Crystal record: NbWPd8 (P4/m)

This crystal was modelled from NbPd4 (I4/m) by making a 1 + 1 superlattice of Nb and W (001) planes.

Structure relaxed by r2SCAN in the program VASP. Also run on that structure: the hybrid HSE06 (VASP). Relaxed separately: PBEsol (VASP) and the machine-learned potential PET-OMAD-S.

Computing times, on virtual CPUs of a shared Intel Xeon server
Method | k-points | One run
r2SCAN (VASP) | 9×5×5 | not given
r2SCAN (GPAW) | 9×5×5 | 16 min on 8 CPUs
PBEsol (VASP) | 9×5×5 | not given
TPSS (Quantum ESPRESSO) | 9×5×5 | not given
HSE06 (VASP) | 10×6×6 | not given
PET-OMAD-S | n/a | under 1 s on 1 CPU
One run is the wall time to compute the 10-atom cell from scratch, at fixed geometry with those k-points, plus any analysis of its bands, orbitals and charges, which differs between methods. HSE06 (VASP) takes its exact exchange from every second k-point along each axis.

HSE06 tends to make a metal's bands too wide and its moments too large, so a GGA is often nearer to measurement. The density of states is a broadened average over interpolated bands, and can be 20% or more from the value at the Fermi level itself.

The crystal is tetragonal (P4/m). Its primitive cell in fractional coordinates:
a, b, c = 3.838, 6.268, 6.268 Å; α, β, γ = 90°, 90°, 90°
W 0 0 0
Nb 0.5 0.5 0.5
Pd 0 0.7967 0.6039
Pd 0.5 0.2937 0.0981
Pd 0 0.2033 0.3961
Pd 0.5 0.7063 0.9019
Pd 0 0.3961 0.7967
Pd 0.5 0.9019 0.2937
Pd 0 0.6039 0.2033
Pd 0.5 0.0981 0.7063

Property | Method and value
Formation energy (eV/atom) | r2SCAN gives −0.227, PBEsol gives −0.258, PET-OMAD-S gives −0.288
Volume per atom (Å³) | r2SCAN gives 15.08, PBEsol gives 14.71, PET-OMAD-S gives 14.73
Bulk modulus (GPa) | PET-OMAD-S gives 217
Density of states within 0.4 eV of E_F (states/eV per atom) | r2SCAN gives 0.69, HSE06 gives 0.49, PBEsol gives 0.74

It has no band gap in r2SCAN. It has none in HSE06 either.

At 0 K, PET-OMAD-S finds no imaginary vibration in a supercell of 80 atoms.